Relaxed structures: Ta2N

The amount of O in Ta2N was varied, by putting it in place of one N atom (site 2 of 2) in cells of 27 and 18 atoms. In each cell the atoms and the lattice relaxed.

O substituting for N (site 2 of 2) in Ta2N (P-31m), 11.1% O, relaxed in r2SCAN (VASP):
{"group": "R-3m", "cell": {"a": 9.162, "c": 14.883}, "sites": [["N", "6c", 0, 0, 0.3331], ["N", "18g", 0, 0.3335, 0.5], ["O", "3a", 0, 0, 0], ["Ta", "18h", 0.1077, 0.5539, 0.7494], ["Ta", "18h", 0.1109, 0.2219, 0.4154], ["Ta", "18h", 0.1111, 0.2221, 0.7488]]}

O substituting for N (site 2 of 2) in Ta2N (P-31m), 11.1% O, relaxed in PBEsol (VASP):
{"group": "R-3m", "cell": {"a": 9.112, "c": 14.805}, "sites": [["N", "6c", 0, 0, 0.3332], ["N", "18g", 0, 0.3335, 0.5], ["O", "3a", 0, 0, 0], ["Ta", "18h", 0.1082, 0.5541, 0.7496], ["Ta", "18h", 0.1109, 0.2218, 0.4157], ["Ta", "18h", 0.111, 0.2221, 0.7489]]}

O substituting for N (site 2 of 2) in Ta2N (P-31m), 16.7% O, relaxed in r2SCAN (VASP):
{"group": "P-31m", "cell": {"a": 5.29, "c": 9.93}, "sites": [["N", "1b", 0, 0, 0.5], ["N", "4h", "1/3", "2/3", 0.2508], ["O", "1a", 0, 0, 0], ["Ta", "6k", 0, 0.3329, 0.3772], ["Ta", "6k", 0, 0.3386, 0.8756]]}

O substituting for N (site 2 of 2) in Ta2N (P-31m), 16.7% O, relaxed in PBEsol (VASP):
{"group": "P-31m", "cell": {"a": 5.262, "c": 9.875}, "sites": [["N", "1b", 0, 0, 0.5], ["N", "4h", "1/3", "2/3", 0.2508], ["O", "1a", 0, 0, 0], ["Ta", "6k", 0, 0.3328, 0.3769], ["Ta", "6k", 0, 0.338, 0.8755]]}
